Relaxed structures: PtSn2Nb2S10

Sheets with different numbers of layers were taken from layered PtSn2Nb2S10, stacked as in the bulk. Each sheet stands free in vacuum, and its atoms and in-plane lattice relaxed.

PtSn2Nb2S10 (Cm), relaxed in r2SCAN+D3(BJ):
{"group": "Cm", "cell": {"a": 22.387, "b": 3.565, "c": 8.58, "beta": 107.53}, "sites": [["Nb", "2a", 0.0998, 0.5, 0.7995], ["Nb", "2a", 0.406, 0, 0.2139], ["Pt", "2a", 0.1992, 0, 0.5937], ["S", "2a", 0.012, 0.5, 0.24], ["S", "2a", 0.0917, 0, 0.5891], ["S", "2a", 0.1228, 0, 0.0092], ["S", "2a", 0.1806, 0.5, 0.3987], ["S", "2a", 0.2138, 0.5, 0.7892], ["S", "2a", 0.2846, 0, 0.1766], ["S", "2a", 0.3074, 0, 0.6135], ["S", "2a", 0.3818, 0.5, 0.0027], ["S", "2a", 0.4132, 0.5, 0.422], ["S", "2a", 0.4925, 0, 0.76], ["Sn", "2a", 0.0007, 0, 0.0009], ["Sn", "2a", 0.2938, 0.5, 0.3911]]}

PtSn2Nb2S10 (Cm), relaxed in rVV10:
{"group": "Cm", "cell": {"a": 22.831, "b": 3.621, "c": 8.642, "beta": 109.25}, "sites": [["Nb", "2a", 0.1009, 0.5, 0.807], ["Nb", "2a", 0.4056, 0, 0.2102], ["Pt", "2a", 0.1997, 0, 0.5953], ["S", "2a", 0.0113, 0.5, 0.251], ["S", "2a", 0.0931, 0, 0.5924], ["S", "2a", 0.1262, 0, 0.0162], ["S", "2a", 0.1793, 0.5, 0.3958], ["S", "2a", 0.2147, 0.5, 0.7941], ["S", "2a", 0.2834, 0, 0.1702], ["S", "2a", 0.3084, 0, 0.6164], ["S", "2a", 0.3781, 0.5, 0.9979], ["S", "2a", 0.4127, 0.5, 0.4198], ["S", "2a", 0.4941, 0, 0.7457], ["Sn", "2a", 0.2926, 0.5, 0.3884], ["Sn", "2a", 0.4997, 0.5, 0.9996]]}

PtSn2Nb2S10 (Cm), relaxed in r2SCAN+rVV10:
{"group": "Cm", "cell": {"a": 22.426, "b": 3.567, "c": 8.601, "beta": 107.39}, "sites": [["Nb", "2a", 0.0938, 0.5, 0.7855], ["Nb", "2a", 0.4003, 0, 0.2008], ["Pt", "2a", 0.3009, 0.5, 0.4065], ["S", "2a", 0.0073, 0.5, 0.2401], ["S", "2a", 0.0869, 0, 0.5779], ["S", "2a", 0.1181, 0, 0.9963], ["S", "2a", 0.1928, 0.5, 0.3868], ["S", "2a", 0.2153, 0.5, 0.8229], ["S", "2a", 0.2863, 0, 0.2114], ["S", "2a", 0.3194, 0, 0.6011], ["S", "2a", 0.3771, 0.5, 0.9917], ["S", "2a", 0.4082, 0.5, 0.411], ["S", "2a", 0.4881, 0, 0.7598], ["Sn", "2a", 0.2063, 0, 0.6089], ["Sn", "2a", 0.4993, 0.5, 0.9992]]}

A sheet of PtSn2Nb2S10 (Cm), 1 layer, relaxed in r2SCAN+D3(BJ):
15
Lattice="16.0275 -0.0265 0 -0.3906 3.5434 0 0 0 16.0592" pbc="T T F"
S 14.597 1.609 6.409
S 11.255 3.034 6.475
S 2.403 0.265 6.743
S 8.221 0.906 6.756
S 5.179 2.364 6.901
Nb 12.678 1.397 7.692
Sn 0.029 0.003 7.97
Pt 6.347 0.7 8.179
Sn 9.228 2.81 8.15
Nb 3.012 2.125 8.279
S 13.338 3.263 9.208
S 10.655 1.174 9.419
S 7.069 2.572 9.486
S 4.376 0.482 9.563
S 1.07 1.911 9.552

A sheet of PtSn2Nb2S10 (Cm), 1 layer, relaxed in rVV10:
15
Lattice="16.4615 -0.0023 0 -0.3957 3.5899 0 0 0 16.0592" pbc="T T F"
S 14.923 1.645 6.342
S 11.568 3.092 6.482
S 2.499 0.275 6.672
S 8.463 0.933 6.768
S 5.339 2.405 6.903
Nb 13.028 1.436 7.665
Sn 0.003 0 7.985
Pt 6.535 0.72 8.194
Nb 3.056 2.154 8.214
Sn 9.467 2.86 8.212
S 13.639 3.32 9.222
S 4.49 0.495 9.497
S 10.964 1.209 9.454
S 7.254 2.616 9.541
S 1.232 1.953 9.63

A sheet of PtSn2Nb2S10 (Cm), 1 layer, relaxed in r2SCAN+rVV10:
15
Lattice="16.0151 -0.0272 0 -0.3904 3.5419 0 0 0 16.0592" pbc="T T F"
S 14.588 1.608 6.404
S 11.244 3.032 6.471
S 2.406 0.265 6.748
S 8.211 0.905 6.755
S 5.173 2.363 6.901
Nb 12.668 1.396 7.689
Sn 0.031 0.003 7.967
Sn 9.22 2.809 8.148
Pt 6.341 0.699 8.18
Nb 3.013 2.125 8.287
S 13.328 3.262 9.204
S 10.648 1.174 9.416
S 7.064 2.571 9.487
S 4.375 0.482 9.574
S 1.063 1.91 9.551

A sheet of PtSn2Nb2S10 (Cm), 2 layers, relaxed in r2SCAN+D3(BJ):
30
Lattice="16.0881 -0.0202 0 -0.3907 3.5441 0 0 0 21.7252" pbc="T T F"
S 14.562 1.605 6.368
S 11.249 3.034 6.511
S 2.353 0.259 6.613
S 8.248 0.909 6.789
S 5.198 2.367 6.88
Nb 12.69 1.399 7.722
Sn 15.674 3.521 7.888
Nb 2.957 2.12 8.144
Pt 6.346 0.699 8.174
Sn 9.242 2.812 8.186
S 13.38 3.268 9.205
S 4.309 0.475 9.444
S 10.678 1.177 9.455
S 1.051 1.909 9.452
S 7.055 2.571 9.488
S 2.041 0.225 12.296
S 4.905 2.334 12.31
S 8.626 0.951 12.356
S 14.655 1.615 12.359
S 11.545 3.066 12.464
Nb 2.992 2.123 13.594
Pt 12.723 1.402 13.734
Sn 6.365 0.702 13.841
Nb 9.354 2.825 13.796
Sn 15.609 3.514 13.797
S 4.035 0.445 15.112
S 10.75 1.185 15.071
S 13.413 3.272 15.058
S 0.867 1.889 15.154
S 7.572 2.628 15.29

A sheet of PtSn2Nb2S10 (Cm), 2 layers, relaxed in rVV10:
30
Lattice="16.4999 -0.0009 0 -0.3963 3.5955 0 0 0 21.7252" pbc="T T F"
S 14.853 1.637 6.315
S 2.471 0.272 6.572
S 11.534 3.091 6.553
S 8.463 0.933 6.843
S 5.346 2.409 6.923
Nb 13.025 1.436 7.73
Sn 16.062 3.59 7.903
Nb 3.011 2.152 8.117
Pt 6.515 0.718 8.235
Sn 9.474 2.864 8.275
S 13.677 3.327 9.246
S 4.407 0.486 9.445
S 10.977 1.21 9.528
S 1.181 1.95 9.527
S 7.227 2.616 9.583
S 2.131 0.235 12.279
S 8.853 0.976 12.287
S 15.039 1.658 12.258
S 4.989 2.37 12.284
S 11.823 3.123 12.391
Nb 3.082 2.159 13.591
Pt 13.055 1.439 13.653
Nb 9.561 2.874 13.726
Sn 15.997 3.583 13.749
Sn 6.514 0.718 13.906
S 11.048 1.218 14.977
S 13.752 3.335 15.006
S 0.873 1.916 15.123
S 4.05 0.446 15.156
S 7.936 2.694 15.372

A sheet of PtSn2Nb2S10 (Cm), 2 layers, relaxed in r2SCAN+rVV10:
30
Lattice="16.0922 -0.02 0 -0.3907 3.5445 0 0 0 21.7252" pbc="T T F"
S 14.564 1.605 6.352
S 11.25 3.034 6.499
S 2.357 0.26 6.602
S 8.248 0.909 6.779
S 5.2 2.367 6.87
Nb 12.693 1.399 7.708
Sn 15.678 3.522 7.873
Nb 2.958 2.12 8.135
Pt 6.347 0.7 8.164
Sn 9.243 2.813 8.176
S 13.383 3.269 9.193
S 4.311 0.475 9.438
S 10.682 1.177 9.446
S 1.051 1.91 9.443
S 7.056 2.572 9.481
S 2.038 0.225 12.3
S 4.907 2.335 12.313
S 8.633 0.952 12.369
S 14.656 1.615 12.37
S 11.55 3.067 12.476
Nb 2.992 2.124 13.598
Pt 12.727 1.403 13.75
Sn 6.367 0.702 13.85
Nb 9.359 2.825 13.814
Sn 15.612 3.515 13.81
S 4.035 0.445 15.117
S 10.755 1.185 15.089
S 13.417 3.273 15.073
S 0.87 1.89 15.163
S 7.571 2.628 15.302
